SnSi3S8 (P-4)

SnSi3S8 was derived from SiS2 (I-42d) by replacing 25% of the Si by Sn in an ordered pattern.

How was it computed?
Structure relaxed by r2SCAN in the program VASP. Also run on that structure: the hybrid HSE06 (VASP).

Computing times, on virtual CPUs of a shared Intel Xeon server
Method | k-points | One run
r2SCAN (VASP) | 5×5×3 | not given
GLLB-SC (GPAW) | 5×5×3 | 4.3 min on 2 CPUs
HSE06 (VASP) | 3×3×2 | not given
One run is the wall time to compute the 12-atom cell from scratch, at fixed geometry with those k-points, plus any analysis of its bands, orbitals and charges, which differs between methods.

The formation energy's elemental references include the S8 molecule. For the thermal conductivity, force constants were fitted to randomly displaced supercells, with k-meshes of their own, for the phonons' Boltzmann equation with three-phonon, four-phonon and isotope scattering. The crystal is perfect, ordered and at its 0 K volume, and conduction and scattering by electrons are left out. With r2SCAN or PBEsol, half of about 90 measured crystals came within a fifth and nine in ten within a factor of 2, not counting the softest and most anharmonic, for which no value is given. Where no program gave Born charges under r2SCAN, PBEsol's were used, which in eleven tests changed a value by up to 4%. A random alloy can conduct several times less than an ordered one, and tens of times less if its masses differ widely. A learned potential lacks long-range dipole forces, and is typically 10 to 25% from DFT.

Where are the atoms?
The crystal is tetragonal (P-4). Its primitive cell in POSCAR format:
SnSi3S8
1.0
0 5.6104 0
5.6104 0 0
0 0 -9.0782
Sn Si S
1 3 8
Direct
0.5 0 0.75
0 0.5 0.25
0 0 0.0147
0.5 0.5 0.4853
0.2668 0.2759 0.6065
0.7825 0.7533 0.1349
0.7467 0.2825 0.3651
0.2241 0.7668 0.8935
0.2175 0.2467 0.1349
0.7332 0.7241 0.6065
0.7759 0.2332 0.8935
0.2533 0.7175 0.3651

What does the calculation predict?
Method | Band gap (eV) | Formation energy (eV/atom) | Volume per atom (Å³) | Mean lattice thermal conductivity at 300 K (W/(m K))
r2SCAN | 2.92 | −0.674 | 23.81 | 5.52
HSE06 | 3.65 | n/a | n/a | n/a

In r2SCAN the gap is indirect; the valence edge is mainly S p; the conduction edge is mainly S p and Sn s. The machine-learned potential PET-OMAD-S disagrees on the mean lattice thermal conductivity at 300 K, giving 3.09 W/(m K). PBEsol in the program VASP disagrees on the mean lattice thermal conductivity at 300 K, giving 3.75 W/(m K).

What is known of its stability?
At 0 K, r2SCAN finds no imaginary vibration at the zone centre.